Relaxed structures: HfTiSe4

Films of HfTiSe4 with (110) faces were cut to different thicknesses. Each has the bulk's composition, and bare surfaces. The in-plane lattice was held at the bulk's, and all atoms relaxed.

The (110) surface of HfTiSe4 (I41/amd), 6.2 Å film, relaxed in PBEsol (GPAW):
12
Lattice="7.3447 -0.0014 0 -3.2439 6.5895 0 0 0 18.5871" pbc="T T F"
Se 1.879 1.176 6.379
Se 2.222 5.412 6.379
Ti 0 0 7.382
Hf 2.05 3.294 7.951
Se -0.252 1.963 8.766
Se 4.352 4.625 8.766
Se 3.421 1.962 9.821
Se 0.68 4.626 9.821
Hf -1.622 3.295 10.636
Ti 3.672 -0.001 11.205
Se 5.551 1.176 12.208
Se -1.45 5.412 12.208

The (110) surface of HfTiSe4 (I41/amd), 9.3 Å film, relaxed in PBEsol (GPAW):
18
Lattice="7.3447 -0.0014 0 -3.2439 6.5895 0 0 0 21.7027" pbc="T T F"
Se 1.853 1.175 6.382
Se 2.248 5.413 6.382
Ti 0 0 7.453
Hf 2.05 3.294 7.909
Se -0.294 1.9 8.879
Se 4.395 4.688 8.879
Se 3.493 2 9.664
Se 0.608 4.588 9.664
Ti 3.672 -0.001 10.851
Hf -1.622 3.295 10.851
Se 5.546 0.721 12.039
Se -1.446 5.867 12.039
Se 0.215 2.719 12.824
Se 3.885 3.869 12.824
Hf 0 0 13.794
Ti 2.05 3.294 14.25
Se 1.814 1.113 15.321
Se 2.287 5.475 15.321

The (110) surface of HfTiSe4 (I41/amd), 12.5 Å film, relaxed in PBEsol (GPAW):
24
Lattice="7.3447 -0.0014 0 -3.2439 6.5895 0 0 0 24.8183" pbc="T T F"
Se 1.858 1.189 6.381
Se 2.243 5.399 6.381
Ti 0 0 7.422
Hf 2.05 3.294 7.943
Se -0.265 1.879 8.88
Se 4.366 4.709 8.88
Se 3.553 1.964 9.64
Se 0.547 4.624 9.64
Hf -1.622 3.295 10.762
Ti 3.672 -0.001 10.932
Se 5.591 0.576 12.097
Se -1.49 6.012 12.097
Se 0.132 2.717 12.721
Se 3.969 3.871 12.721
Ti 2.05 3.294 13.886
Hf 0 0 14.056
Se 2.169 1.329 15.178
Se 1.932 5.259 15.178
Se 5.988 1.414 15.939
Se -1.887 5.174 15.939
Hf 3.672 -0.001 16.875
Ti -1.622 3.295 17.396
Se 3.865 2.104 18.437
Se 0.236 4.484 18.437
